Relaxed structures: BaCu2Ga

In BaCu2Ga, a fraction x of the Ba atoms was replaced by Sr. Every composition used one cell of 12 atoms with 3 of these sites, and the atoms and the lattice relaxed.

BaCu2Ga (C2/m), relaxed in r2SCAN:
{"group": "C2/m", "cell": {"a": 7.443, "b": 4.299, "c": 6.137, "beta": 113.87}, "sites": [["Ba", "2a", 0, 0, 0], ["Cu", "4i", 0.1848, 0, 0.5544], ["Ga", "2d", 0, 0.5, 0.5]]}

BaCu2Ga (C2/m), relaxed in PBEsol:
{"group": "C2/m", "cell": {"a": 7.395, "b": 4.271, "c": 6.033, "beta": 114.09}, "sites": [["Ba", "2a", 0, 0, 0], ["Cu", "4i", 0.1854, 0, 0.5561], ["Ga", "2d", 0, 0.5, 0.5]]}

BaCu2Ga (C2/m), relaxed in r2SCAN+SOC:
{"group": "C2/m", "cell": {"a": 7.443, "b": 4.298, "c": 6.136, "beta": 113.87}, "sites": [["Ba", "2a", 0, 0, 0], ["Cu", "4i", 0.1848, 0, 0.5542], ["Ga", "2d", 0, 0.5, 0.5]]}

BaCu2Ga (C2/m), relaxed in HISS:
{"group": "C2/m", "cell": {"a": 7.55, "b": 4.359, "c": 6.144, "beta": 114.25}, "sites": [["Ba", "2a", 0, 0, 0], ["Cu", "4i", 0.1844, 0, 0.5531], ["Ga", "2d", 0, 0.5, 0.5]]}

BaCu2Ga (C2/m), relaxed in HSE06:
{"group": "C2/m", "cell": {"a": 7.564, "b": 4.368, "c": 6.149, "beta": 114.29}, "sites": [["Ba", "2a", 0, 0, 0], ["Cu", "4i", 0.1849, 0, 0.5546], ["Ga", "2d", 0, 0.5, 0.5]]}

Ba2SrCu6Ga3 (C2/m), relaxed in PBEsol:
{"group": "C2/m", "cell": {"a": 7.376, "b": 12.776, "c": 5.941, "beta": 114.29}, "sites": [["Ba", "4g", 0, 0.333, 0], ["Cu", "4i", 0.1832, 0, 0.5516], ["Cu", "8j", 0.1879, 0.3338, 0.5628], ["Ga", "2d", 0, 0.5, 0.5], ["Ga", "4h", 0, 0.1666, 0.5], ["Sr", "2a", 0, 0, 0]]}

Ba2SrCu6Ga3 (C2/m), relaxed in r2SCAN+SOC:
{"group": "C2/m", "cell": {"a": 7.423, "b": 12.852, "c": 6.038, "beta": 114.17}, "sites": [["Ba", "4g", 0, 0.333, 0], ["Cu", "4i", 0.182, 0, 0.5484], ["Cu", "8j", 0.1875, 0.3339, 0.561], ["Ga", "2d", 0, 0.5, 0.5], ["Ga", "4h", 0, 0.1666, 0.5], ["Sr", "2a", 0, 0, 0]]}

Ba2SrCu6Ga3 (C2/m), relaxed in HISS:
{"group": "C2/m", "cell": {"a": 7.528, "b": 13.035, "c": 6.044, "beta": 114.41}, "sites": [["Ba", "4g", 0, 0.333, 0], ["Cu", "4i", 0.1816, 0, 0.5471], ["Cu", "8j", 0.1867, 0.3339, 0.5588], ["Ga", "2d", 0, 0.5, 0.5], ["Ga", "4h", 0, 0.1664, 0.5], ["Sr", "2a", 0, 0, 0]]}

Ba2SrCu6Ga3 (C2/m), relaxed in HSE06:
{"group": "C2/m", "cell": {"a": 7.541, "b": 13.055, "c": 6.053, "beta": 114.48}, "sites": [["Ba", "4g", 0, 0.333, 0], ["Cu", "4i", 0.1823, 0, 0.5493], ["Cu", "8j", 0.1873, 0.3339, 0.5605], ["Ga", "2d", 0, 0.5, 0.5], ["Ga", "4h", 0, 0.1665, 0.5], ["Sr", "2a", 0, 0, 0]]}

BaSr2Cu6Ga3 (C2/m), relaxed in PBEsol:
{"group": "C2/m", "cell": {"a": 7.36, "b": 12.745, "c": 5.84, "beta": 114.6}, "sites": [["Ba", "2b", 0, 0.5, 0], ["Cu", "4i", 0.1905, 0.5, 0.569], ["Cu", "8j", 0.1856, 0.1671, 0.5583], ["Ga", "2c", 0, 0, 0.5], ["Ga", "4h", 0, 0.3331, 0.5], ["Sr", "4g", 0, 0.1664, 0]]}

SrCu2Ga (C2/m), relaxed in r2SCAN:
{"group": "C2/m", "cell": {"a": 7.384, "b": 4.26, "c": 5.817, "beta": 115.14}, "sites": [["Cu", "4i", 0.1877, 0, 0.563], ["Ga", "2d", 0, 0.5, 0.5], ["Sr", "2a", 0, 0, 0]]}

SrCu2Ga (C2/m), relaxed in PBEsol:
{"group": "C2/m", "cell": {"a": 7.343, "b": 4.238, "c": 5.749, "beta": 115.33}, "sites": [["Cu", "4i", 0.1885, 0, 0.5654], ["Ga", "2d", 0, 0.5, 0.5], ["Sr", "2a", 0, 0, 0]]}

SrCu2Ga (C2/m), relaxed in r2SCAN+SOC:
{"group": "C2/m", "cell": {"a": 7.384, "b": 4.26, "c": 5.817, "beta": 115.13}, "sites": [["Cu", "4i", 0.1877, 0, 0.563], ["Ga", "2d", 0, 0.5, 0.5], ["Sr", "2a", 0, 0, 0]]}
